Relaxed structures: TaNb2W5

The Nb and Ta atoms of TaNb2W5 were arranged in different patterns on the sites that they share. All patterns used one cell of 16 atoms with 6 of these sites, and the atoms and the lattice relaxed.

TaNb2W5 (Fmmm), relaxed in r2SCAN (VASP):
{"group": "Fmmm", "cell": {"a": 6.418, "b": 6.423, "c": 12.87}, "sites": [["Nb", "8i", 0, 0, 0.2494], ["Ta", "4a", 0, 0, 0], ["W", "4b", 0, 0, 0.5], ["W", "16j", 0.25, 0.25, 0.1238]]}

TaNb2W5 (Fmmm), relaxed in PBEsol (VASP):
{"group": "Fmmm", "cell": {"a": 6.375, "b": 6.386, "c": 12.788}, "sites": [["Nb", "8i", 0, 0, 0.2496], ["Ta", "4a", 0, 0, 0], ["W", "4b", 0, 0, 0.5], ["W", "16j", 0.25, 0.25, 0.124]]}

TaNb2W5 (Cmmm), relaxed in PBEsol (VASP):
{"group": "Cmmm", "cell": {"a": 6.376, "b": 12.782, "c": 6.389}, "sites": [["Nb", "2a", 0, 0, 0], ["Nb", "2c", 0, 0.5, 0.5], ["Nb", "4j", 0, 0.2501, 0.5], ["Ta", "4i", 0, 0.2498, 0], ["W", "2b", 0, 0.5, 0], ["W", "2d", 0, 0, 0.5], ["W", "16r", 0.25, 0.3764, 0.2503]]}

TaNb2W5 (Cmcm), relaxed in PBEsol (VASP):
{"group": "Cmcm", "cell": {"a": 6.377, "b": 12.782, "c": 6.388}, "sites": [["Nb", "4c", 0, 0.0001, 0.75], ["Nb", "4c", 0, 0.2504, 0.75], ["Ta", "4c", 0, 0.4999, 0.75], ["W", "4c", 0, 0.2505, 0.25], ["W", "16h", 0.2495, 0.1264, 0]]}

TaNb2W5 (Amm2), relaxed in PBEsol (VASP):
{"group": "Amm2", "cell": {"a": 6.388, "b": 6.376, "c": 12.783}, "sites": [["Nb", "2a", 0, 0, 0.2501], ["Nb", "2a", 0, 0, 0.75], ["Nb", "2a", 0, 0, 0.9999], ["Nb", "2b", 0.5, 0, 0.2505], ["Ta", "2b", 0.5, 0, 0.5004], ["Ta", "2b", 0.5, 0, 0.7494], ["W", "2a", 0, 0, 0.5001], ["W", "2b", 0.5, 0, 0.9996], ["W", "8f", 0.2496, 0.2499, 0.8762], ["W", "8f", 0.2496, 0.2494, 0.1238]]}
